Relaxed structures: Co2Hf3Si4

In Co2Hf3Si4, a fraction x of the Co atoms was replaced by Pd. Every composition used one cell of 9 atoms with 2 of these sites, and the atoms and the lattice relaxed.

Co2Hf3Si4 (C2/m), relaxed in HSE06:
{"group": "C2/m", "cell": {"a": 9.862, "b": 3.837, "c": 7.401, "beta": 108.22}, "sites": [["Co", "4i", 0.1911, 0.5, 0.3671], ["Hf", "2a", 0, 0, 0], ["Hf", "4i", 0.1231, 0.5, 0.6937], ["Si", "4i", 0.0876, 0, 0.4027], ["Si", "4i", 0.2144, 0.5, 0.0767]]}

CoPdHf3Si4 (Cm), relaxed in PBEsol:
{"group": "Cm", "cell": {"a": 9.637, "b": 3.972, "c": 7.692, "beta": 110.46}, "sites": [["Co", "2a", 0.3325, 0, 0.6677], ["Hf", "2a", 0.0024, 0, 0.989], ["Hf", "2a", 0.1306, 0.5, 0.6959], ["Hf", "2a", 0.3663, 0, 0.3121], ["Pd", "2a", 0.1554, 0.5, 0.3151], ["Si", "2a", 0.091, 0, 0.4338], ["Si", "2a", 0.2304, 0.5, 0.0615], ["Si", "2a", 0.2868, 0, 0.9298], ["Si", "2a", 0.4046, 0.5, 0.5952]]}

CoPdHf3Si4 (Cm), relaxed in HSE06:
{"group": "Cm", "cell": {"a": 9.686, "b": 3.977, "c": 7.71, "beta": 109.66}, "sites": [["Co", "2a", 0.3318, 0, 0.6666], ["Hf", "2a", 0.0027, 0, 0.9897], ["Hf", "2a", 0.1297, 0.5, 0.6968], ["Hf", "2a", 0.3664, 0, 0.3111], ["Pd", "2a", 0.1558, 0.5, 0.316], ["Si", "2a", 0.092, 0, 0.4355], ["Si", "2a", 0.2306, 0.5, 0.0613], ["Si", "2a", 0.2869, 0, 0.9276], ["Si", "2a", 0.4042, 0.5, 0.5954]]}

Pd2Hf3Si4 (C2/m), relaxed in PBEsol:
{"group": "C2/m", "cell": {"a": 9.921, "b": 3.985, "c": 7.801, "beta": 111.37}, "sites": [["Hf", "2a", 0, 0, 0], ["Hf", "4i", 0.1294, 0.5, 0.6953], ["Pd", "4i", 0.165, 0.5, 0.325], ["Si", "4i", 0.0834, 0, 0.4188], ["Si", "4i", 0.2223, 0.5, 0.0617]]}

Pd2Hf3Si4 (C2/m), relaxed in HSE06:
{"group": "C2/m", "cell": {"a": 9.995, "b": 3.987, "c": 7.827, "beta": 110.71}, "sites": [["Hf", "2a", 0, 0, 0], ["Hf", "4i", 0.129, 0.5, 0.6966], ["Pd", "4i", 0.1653, 0.5, 0.3262], ["Si", "4i", 0.0836, 0, 0.4204], ["Si", "4i", 0.2223, 0.5, 0.0623]]}
